Computed properties of NiPt3Ge2 (Pmc21)

NiPt3Ge2 was built from PdPt3Ge2 (Pmc21) by replacing Pd by Ni.

r2SCAN: meta-GGA DFT (our DFT code), gave the structure
HSE06: hybrid DFT (our DFT code), relaxed for itself
PBEsol: plane-wave DFT (our DFT code), relaxed for itself
SOGGA: plane-wave DFT (VASP), relaxed for itself

Computing times, on virtual CPUs of a shared AMD EPYC server
Method | k-points | One run
r2SCAN (our DFT code) | 8×4×5 | 2.5 min on 1 CPU
PBEsol (our DFT code) | 8×4×5 | 1.7 min on 1 CPU
SOGGA (VASP) | 8×4×5 | not given
HSE06 (our DFT code) | 8×4×5 | 1.8 min on 8 CPUs
PBEsol+DMFT (w2dynamics) | 10×6×4 | not given
One run is the wall time to compute the 12-atom cell from scratch, at fixed geometry with those k-points, plus any analysis of its bands, orbitals and charges, which differs between methods. DMFT's k-points and times are for primitive cells, which can have fewer atoms, and one run covers its bands and all the iterations of its loop.

The properties listed below are for a state with no moment on Ni. HSE06 tends to make a metal's bands too wide and its moments too large, so a GGA is often nearer to measurement. SOGGA is a GGA for solids, which keeps the gradient expansion to second order. The density of states is a broadened average over interpolated bands, and can be 20% or more from the value at the Fermi level itself.

data_NiPt3Ge2
_symmetry_space_group_name_H-M 'Pmc21'
_symmetry_Int_Tables_number 26
_cell_length_a 3.418
_cell_length_b 7.967
_cell_length_c 6.611
_cell_angle_alpha 90
_cell_angle_beta 90
_cell_angle_gamma 90
loop_
_atom_site_label
_atom_site_fract_x
_atom_site_fract_y
_atom_site_fract_z
Ge1 0 0.3553 0.2083
Ge2 0.5 0.135 0.7089
Ni1 0 0.0988 0.9973
Pt1 0 0.645 0.0802
Pt2 0.5 0.1419 0.3394
Pt3 0.5 0.6215 0.4332

Property | r2SCAN | HSE06 | PBEsol | SOGGA
Formation energy (eV/atom) | −0.305 | −0.460 | −0.333 | −0.360
Volume per atom (Å³) | 15.00 | 14.82 | 14.65 | 14.41
Bulk modulus (GPa) | 173 | n/a | 189 | n/a
Density of states within 0.4 eV of E_F (states/eV per atom) | 0.33 | 0.23 | 0.40 | 0.43
Shear modulus (GPa) | 36 | n/a | 39 | n/a
Debye temperature from elasticity (K) | 215 | n/a | 224 | n/a

It has no band gap in r2SCAN. It has none in HSE06 either. The machine-learned potential SevenNet-0 has no result, as it relaxes the crystal to another structure. Dynamical mean-field theory (PBEsol+DMFT in w2dynamics; U = 8.5 eV and J = 0.93 eV on Ni d) describes the paramagnet at 600 K. Such results depend on U and J. The paramagnet is a Fermi liquid. It has a mass enhancement of 1.2 and no large unscreened d moment.

At 0 K, PBEsol finds no imaginary vibration at the zone centre.